Monoclinic KAgNa2Ti2O6 from first principles

This crystal was derived from KNaTiO3 (C2/c) by replacing 50% of the K by Ag in an ordered pattern.

The geometry is from PBEsol (VASP, 520 eV cutoff) under symmetry constraints. Single-point runs followed with r2SCAN (GPAW). Values from the machine-learned potential SevenNet-0 follow a separate relaxation.

Computing times, on virtual CPUs of a shared server
Method | k-points | One run
PBEsol (VASP) | 5×5×5 | not given
r2SCAN (GPAW) | 5×5×5 | 7.7 min on 8 CPUs
SevenNet-0 | n/a | under 1 s on 1 CPU
One run is the wall time to compute the 12-atom cell from scratch, at fixed geometry with those k-points, plus any analysis of its bands, orbitals and charges, which differs between methods.

A machine-learned potential finds that this structure, once disturbed, distorts and gains at least 20 meV per atom.

Band gap (eV): PBEsol gives 1.85, r2SCAN gives 2.40
Formation energy (eV/atom): PBEsol gives −2.224, SevenNet-0 gives −2.220
Volume per atom (Å³): PBEsol gives 13.78, SevenNet-0 gives 14.38
Harmonic-mean electron mass (m_e): PBEsol gives 0.634
Harmonic-mean hole mass (m_e): PBEsol gives 2.01

In PBEsol the gap is indirect; the valence edge is mainly O p and Ag d.

At 0 K, SevenNet-0 finds it unstable, with imaginary vibration at the zone centre (down to 104i cm⁻¹).

{"space_group": "C2 (No. 5)", "abc_angstrom": [5.694, 11.047, 5.321], "angles": [90, 98.89, 90], "sites": [["O", "4c", 0.2159, 0.9647, 0.2439], ["O", "4c", 0.2109, 0.027, 0.7414], ["O", "2a", 0, 0.2134, 0], ["O", "2b", 0, 0.7788, 0.5], ["Na", "2a", 0, 0.421, 0], ["Na", "2b", 0, 0.5784, 0.5], ["Ag", "2a", 0, 0.7754, 0], ["K", "2b", 0, 0.256, 0.5], ["Ti", "2b", 0, 0.9414, 0.5], ["Ti", "2a", 0, 0.0523, 0]]}